Relaxed structures: GdScO3

The atoms and the lattice relaxed at zero pressure.

GdScO3 (Pnma), spin-polarized, relaxed in PBE+U (VASP):
{"group": "Pnma", "cell": {"a": 5.793, "b": 8.029, "c": 5.523}, "sites": [["Gd", "4c", 0.0599, 0.75, 0.9814], ["O", "4c", 0.0515, 0.25, 0.6231], ["O", "8d", 0.1962, 0.0647, 0.194], ["Sc", "4b", 0, 0, 0.5]]}
